Relaxed structures: Mg2HfO4

One point defect at a time was put into Mg2HfO4: Mg vacancy; Hf vacancy. The perfect cell has 28 atoms. Its lattice was held, and the atoms relaxed.

Mg2HfO4 (Fd-3m), relaxed in PBEsol (Quantum ESPRESSO):
{"group": "Fd-3m", "origin": 2, "cell": {"a": 8.609}, "sites": [["Hf", "8b", 0.125, 0.125, 0.625], ["Mg", "16c", 0, 0, 0], ["O", "32e", 0.0067, 0.0067, 0.2433]]}

Mg2HfO4 (Fd-3m), relaxed in rMS-RPBEl (VASP):
{"group": "Fd-3m", "origin": 2, "cell": {"a": 8.681}, "sites": [["Hf", "8a", 0.125, 0.125, 0.125], ["Mg", "16d", 0, 0, 0.5], ["O", "32e", 0.0058, 0.0058, 0.7442]]}

A neutral Mg vacancy in Mg2HfO4 (Fd-3m), 28-atom cell, spin-polarized, relaxed in r2SCAN (VASP):
{"group": "P2/m", "cell": {"a": 6.068, "b": 6.068, "c": 8.582, "beta": 90.0}, "sites": [["Hf", "2m", 0.2504, 0, 0.3791], ["Hf", "2n", 0.2372, 0.5, 0.134], ["Mg", "1a", 0, 0, 0], ["Mg", "1f", 0, 0.5, 0.5], ["Mg", "1h", 0.5, 0.5, 0.5], ["Mg", "4o", 0.2546, 0.2453, 0.749], ["O", "2m", 0.0113, 0, 0.755], ["O", "2m", 0.4821, 0, 0.7418], ["O", "2n", 0.0204, 0.5, 0.7351], ["O", "2n", 0.4879, 0.5, 0.7486], ["O", "4o", 0.2117, 0.2522, 0.989], ["O", "4o", 0.2508, 0.2677, 0.5061]]}

A neutral Mg vacancy in Mg2HfO4 (Fd-3m), 28-atom cell, spin-polarized, relaxed in PBEsol (Quantum ESPRESSO):
{"group": "P2/m", "cell": {"a": 6.088, "b": 6.088, "c": 8.609, "beta": 90.0}, "sites": [["Hf", "2m", 0.2487, 0, 0.3807], ["Hf", "2n", 0.2407, 0.5, 0.1298], ["Mg", "1a", 0, 0, 0], ["Mg", "1f", 0, 0.5, 0.5], ["Mg", "1h", 0.5, 0.5, 0.5], ["Mg", "4o", 0.2538, 0.2475, 0.7522], ["O", "2m", 0.0108, 0, 0.7544], ["O", "2m", 0.4781, 0, 0.7344], ["O", "2n", 0.0182, 0.5, 0.7372], ["O", "2n", 0.4884, 0.5, 0.746], ["O", "4o", 0.2213, 0.2493, 0.9896], ["O", "4o", 0.2495, 0.2678, 0.5076]]}

A neutral Mg vacancy in Mg2HfO4 (Fd-3m), 28-atom cell, spin-polarized, relaxed in rMS-RPBEl (VASP):
{"group": "P2/m", "cell": {"a": 6.139, "b": 6.139, "c": 8.681, "beta": 90.0}, "sites": [["Hf", "2m", 0.2503, 0, 0.3796], ["Hf", "2n", 0.2342, 0.5, 0.1348], ["Mg", "1a", 0, 0, 0], ["Mg", "1f", 0, 0.5, 0.5], ["Mg", "1h", 0.5, 0.5, 0.5], ["Mg", "4o", 0.2559, 0.2446, 0.7484], ["O", "2m", 0.0099, 0, 0.7542], ["O", "2m", 0.4849, 0, 0.7406], ["O", "2n", 0.0206, 0.5, 0.735], ["O", "2n", 0.4914, 0.5, 0.7504], ["O", "4o", 0.2102, 0.2541, 0.9902], ["O", "4o", 0.2511, 0.2664, 0.5053]]}

A neutral Hf vacancy in Mg2HfO4 (Fd-3m), 28-atom cell, relaxed in r2SCAN (VASP):
{"group": "P-4m2", "cell": {"a": 6.068, "c": 8.582}, "sites": [["Hf", "1c", 0.5, 0.5, 0.5], ["Hf", "2g", 0, 0.5, 0.2433], ["Mg", "4j", 0, 0.2569, 0.6227], ["Mg", "4k", 0.2818, 0.5, 0.87], ["O", "4j", 0, 0.2319, 0.3727], ["O", "4j", 0, 0.3675, 0.8598], ["O", "4k", 0.2369, 0.5, 0.6248], ["O", "4k", 0.2663, 0.5, 0.1184]]}

A neutral Hf vacancy in Mg2HfO4 (Fd-3m), 28-atom cell, relaxed in PBEsol (Quantum ESPRESSO):
{"group": "P-4m2", "cell": {"a": 6.088, "c": 8.609}, "sites": [["Hf", "1c", 0.5, 0.5, 0.5], ["Hf", "2g", 0, 0.5, 0.2439], ["Mg", "4j", 0, 0.257, 0.6228], ["Mg", "4k", 0.2823, 0.5, 0.8695], ["O", "4j", 0, 0.2318, 0.3728], ["O", "4j", 0, 0.3692, 0.8595], ["O", "4k", 0.2368, 0.5, 0.6248], ["O", "4k", 0.2656, 0.5, 0.1182]]}

A neutral Hf vacancy in Mg2HfO4 (Fd-3m), 28-atom cell, relaxed in rMS-RPBEl (VASP):
{"group": "P-4m2", "cell": {"a": 6.139, "c": 8.681}, "sites": [["Hf", "1c", 0.5, 0.5, 0.5], ["Hf", "2g", 0, 0.5, 0.2439], ["Mg", "4j", 0, 0.2578, 0.6219], ["Mg", "4k", 0.2817, 0.5, 0.869], ["O", "4j", 0, 0.2333, 0.3715], ["O", "4j", 0, 0.3669, 0.8585], ["O", "4k", 0.2383, 0.5, 0.6232], ["O", "4k", 0.2648, 0.5, 0.1197]]}
